Computed properties of Pb3GeS3Se (Pmmm)

Pb3GeS3Se was modelled from Pb4S3Se (Pmmm; itself made from PbS by substitution) by replacing 25% of the Pb by Sn in an ordered pattern, then replacing Sn by Ge.

Method
r2SCAN: meta-GGA DFT (our DFT code), gave the structure
HSE06: hybrid DFT (our DFT code), relaxed for itself
PBEsol: plane-wave DFT (our DFT code), relaxed for itself

Computing times, on virtual CPUs of a shared AMD EPYC server
Method | k-points | One run
r2SCAN (our DFT code) | 9×7×5 | 84 s on 1 CPU
PBEsol (our DFT code) | 9×7×5 | 71 s on 1 CPU
r2SCAN+rVV10 (VASP) | 9×7×5 | not given
mBEEF (VASP) | 9×7×5 | not given
HSE06 (our DFT code) | 9×7×5 | 49 s on 8 CPUs
HSEsol (our DFT code) | 9×7×5 | 49 s on 8 CPUs
One run is the wall time to compute the 8-atom cell from scratch, at fixed geometry with those k-points, plus any analysis of its bands, orbitals and charges, which differs between methods.

A machine-learned potential finds that this structure, once disturbed, distorts and gains at least 31 meV per atom. Spin-orbit coupling is left out of the properties listed below, though the crystal holds Pb. The formation energy's elemental references include the S8 molecule.

Structure
data_Pb3GeS3Se
_symmetry_space_group_name_H-M 'Pmmm'
_symmetry_Int_Tables_number 47
_cell_length_a 4.171
_cell_length_b 5.888
_cell_length_c 8.376
_cell_angle_alpha 90
_cell_angle_beta 90
_cell_angle_gamma 90
loop_
_atom_site_label
_atom_site_fract_x
_atom_site_fract_y
_atom_site_fract_z
S1 0 0.5 0.5
S2 0.5 0 0.231
Se1 0 0.5 0
Ge1 0 0 0
Pb1 0 0 0.5
Pb2 0.5 0.5 0.253

Properties
Property | r2SCAN | HSE06 | PBEsol
Band gap (eV) | 0.15 | 0.31 | 0.00
Formation energy (eV/atom) | −0.508 | −0.422 | −0.442
Volume per atom (Å³) | 25.72 | 25.63 | 24.79
Bulk modulus (GPa) | n/a | n/a | 60
Harmonic-mean electron mass (m_e) | n/a | 0.164 | n/a
Harmonic-mean hole mass (m_e) | n/a | 0.11 | n/a

The r2SCAN gap is so narrow that the bands may be crossed or inverted.

Stability
The polar vibrations of monochalcogenides of Ge, Sn or Pb are sensitive to the pseudopotential, the basis and, with a narrow gap or none, the k-mesh. Under one functional, two programs can differ on them by tens of cm⁻¹, and even on whether the cell is stable, so a difference between methods needn't come from the functional. At 0 K, r2SCAN finds it unstable, with imaginary vibration at the zone centre (down to 157i cm⁻¹).